Relaxed structures: Ti2CrCoPt2Al2

The Al and Ti atoms of Ti2CrCoPt2Al2 were arranged in different patterns on the sites that they share. All patterns used one cell of 16 atoms with 8 of these sites, and the atoms and the lattice relaxed.

Ti2CrCoPt2Al2 (P-4m2), spin-polarized, relaxed in PBEsol (VASP):
{"group": "P-4m2", "cell": {"a": 4.243, "c": 6.044}, "sites": [["Al", "2g", 0, 0.5, 0.2519], ["Co", "1c", 0.5, 0.5, 0.5], ["Cr", "1a", 0, 0, 0], ["Pt", "1b", 0.5, 0.5, 0], ["Pt", "1d", 0, 0, 0.5], ["Ti", "2g", 0, 0.5, 0.7541]]}

Ti2CrCoPt2Al2 (P4mm), spin-polarized, relaxed in PBEsol (VASP):
{"group": "P4mm", "cell": {"a": 4.279, "c": 5.956}, "sites": [["Al", "2c", 0, 0.5, 0.75], ["Co", "1a", 0, 0, 0.4943], ["Cr", "1b", 0.5, 0.5, 0.0082], ["Pt", "1a", 0, 0, 0.9912], ["Pt", "1b", 0.5, 0.5, 0.5139], ["Ti", "2c", 0, 0.5, 0.2462]]}
